Relaxed structures: MgBa2TeO6

In MgBa2TeO6, every Ba atom was replaced by Ge, Sr or Cd. Each began in the structure of MgBa2TeO6, and the atoms and the lattice relaxed within its symmetry.

MgGe2TeO6 (Fm-3m), unstable to distortion according to a learned potential, relaxed in r2SCAN (our DFT code):
{"group": "Fm-3m", "cell": {"a": 7.782}, "sites": [["Ge", "8c", 0.25, 0.25, 0.25], ["Mg", "4a", 0, 0, 0], ["O", "24e", 0, 0, 0.2565], ["Te", "4b", 0, 0, 0.5]]}

MgCd2TeO6 (Fm-3m), unstable to distortion according to a learned potential, relaxed in r2SCAN (our DFT code):
{"group": "Fm-3m", "cell": {"a": 7.757}, "sites": [["Cd", "8c", 0.25, 0.25, 0.25], ["Mg", "4a", 0, 0, 0], ["O", "24e", 0, 0, 0.2562], ["Te", "4b", 0, 0, 0.5]]}

MgCd2TeO6 (Fm-3m), unstable to distortion according to a learned potential, relaxed in LAK (VASP):
{"group": "Fm-3m", "cell": {"a": 7.8}, "sites": [["Cd", "8c", 0.25, 0.25, 0.25], ["Mg", "4a", 0, 0, 0], ["O", "24e", 0, 0, 0.2566], ["Te", "4b", 0, 0, 0.5]]}

MgSr2TeO6 (Fm-3m), held on the lattice of MgBa2TeO6, relaxed in r2SCAN (our DFT code):
{"group": "Fm-3m", "cell": {"a": 8.138}, "sites": [["Mg", "4a", 0, 0, 0], ["O", "24e", 0, 0, 0.2615], ["Sr", "8c", 0.25, 0.25, 0.25], ["Te", "4b", 0, 0, 0.5]]}

MgSr2TeO6 (Fm-3m), held on the lattice of MgBa2TeO6, relaxed in PBE (VASP):
{"group": "Fm-3m", "cell": {"a": 8.21}, "sites": [["Mg", "4a", 0, 0, 0], ["O", "24e", 0, 0, 0.2607], ["Sr", "8c", 0.25, 0.25, 0.25], ["Te", "4b", 0, 0, 0.5]]}

MgSr2TeO6 (Fm-3m), held on the lattice of MgBa2TeO6, relaxed in LAK (VASP):
{"group": "Fm-3m", "cell": {"a": 8.19}, "sites": [["Mg", "4a", 0, 0, 0], ["O", "24e", 0, 0, 0.2619], ["Sr", "8c", 0.25, 0.25, 0.25], ["Te", "4b", 0, 0, 0.5]]}
